Relaxed structures: CdPTe3

Shear strain was applied to CdPTe3 between [1-100] and [11-20]. The strain is the decrease of the right angle between them, in hundredths of a radian. Indices refer to the conventional cell of the ordered crystal (R-3). Only the atoms relaxed in the strained cells.

CdPTe3 (R-3), +1.8% shear strain between [1-100] and [11-20], relaxed in rev-vdW-DF2 (VASP):
{"group": "P-1", "cell": {"a": 7.034, "b": 7.09, "c": 8.014, "alpha": 64.04, "beta": 64.11, "gamma": 60.78}, "sites": [["Cd", "2i", 0.1806, 0.1845, 0.4536], ["P", "2i", 0.4456, 0.4447, 0.6659], ["Te", "2i", 0.092, 0.3736, 0.774], ["Te", "2i", 0.2414, 0.9059, 0.2278], ["Te", "2i", 0.3767, 0.7577, 0.773]]}

CdPTe3 (R-3), +3.6% shear strain between [1-100] and [11-20], relaxed in rev-vdW-DF2 (VASP):
{"group": "P-1", "cell": {"a": 6.979, "b": 7.091, "c": 7.998, "alpha": 64.27, "beta": 64.43, "gamma": 61.56}, "sites": [["Cd", "2i", 0.1784, 0.1874, 0.4532], ["P", "2i", 0.4465, 0.4448, 0.6659], ["Te", "2i", 0.0914, 0.3718, 0.775], ["Te", "2i", 0.2417, 0.9046, 0.2287], ["Te", "2i", 0.3783, 0.7568, 0.7727]]}

CdPTe3 (R-3), +5.4% shear strain between [1-100] and [11-20], relaxed in rev-vdW-DF2 (VASP):
{"group": "P-1", "cell": {"a": 6.924, "b": 7.092, "c": 7.982, "alpha": 64.5, "beta": 64.74, "gamma": 62.34}, "sites": [["Cd", "2i", 0.1758, 0.1906, 0.4529], ["P", "2i", 0.4475, 0.4451, 0.6659], ["Te", "2i", 0.0908, 0.37, 0.7763], ["Te", "2i", 0.2423, 0.9033, 0.2294], ["Te", "2i", 0.3802, 0.756, 0.7722]]}
